Trigonal Li3CuCl4 from first principles

The starting structure is a calculated one from the Alexandria database (agm006035624).

How was it computed?
PBEsol: plane-wave DFT (VASP), gave the structure
HSE06: hybrid DFT (VASP), relaxed for itself
PET-MAD-S 1.6+D3(BJ): machine-learned potential, relaxed for itself

Computing times, on virtual CPUs of a shared Intel Xeon server
Method | k-points | One run
PBEsol (VASP) | 7×7×7 | 2.5 min on 1 CPU
r2SCAN (VASP) | 7×7×7 | 2.6 min on 6 CPUs
r2SCAN-L (VASP) | 7×7×7 | 7.2 min on 12 CPUs
DD-r2SCANH (VASP) | 4×4×4 | 3.5 min on 16 CPUs
HSE06 (VASP) | 4×4×4 | 3.5 min on 16 CPUs
PET-MAD-S 1.6+D3(BJ) | n/a | under 1 s on 1 CPU
One run is the wall time to compute the 8-atom cell from scratch, at fixed geometry with those k-points, plus any analysis of its bands, orbitals and charges, which differs between methods. One run of DD-r2SCANH (VASP) leaves out the run for its permittivity. Semilocal runs correct the energies, forces and stresses of HSE06 (VASP) for a coarse k-mesh, and a single run's time leaves them out.

The HSE06 k-mesh is coarse, which can put its gap about 0.05 eV off.

Where are the atoms?
data_Li3CuCl4
_symmetry_space_group_name_H-M 'R3m'
_symmetry_Int_Tables_number 160
_cell_length_a 3.817
_cell_length_b 3.817
_cell_length_c 37.274
_cell_angle_alpha 90
_cell_angle_beta 90
_cell_angle_gamma 120
loop_
_atom_site_label
_atom_site_fract_x
_atom_site_fract_y
_atom_site_fract_z
Li1 0 0 0.9996
Li2 0 0 0.7507
Li3 0 0 0.5021
Cl1 0 0 0.9363
Cl2 0 0 0.6875
Cl3 0 0 0.4388
Cl4 0 0 0.1893
Cu1 0 0 0.2511

What does the calculation predict?
Band gap (eV): PBEsol gives 1.80, HSE06 gives 3.65
Formation energy (eV/atom): PBEsol gives −1.497, HSE06 gives −1.620, PET-MAD-S 1.6+D3(BJ) gives −1.731
Volume per atom (Å³): PBEsol gives 19.60, HSE06 gives 20.43, PET-MAD-S 1.6+D3(BJ) gives 19.51
Mean static permittivity: PBEsol gives 5.1
Bulk modulus (GPa): PBEsol gives 33, PET-MAD-S 1.6+D3(BJ) gives 33

In PBEsol the gap is direct; the valence edge is mainly Cu d. The hybrid DD-r2SCANH in the program VASP disagrees on the band gap, giving 5.44 eV.

What is known of its stability?
At 0 K, PBEsol finds no imaginary vibration at the zone centre.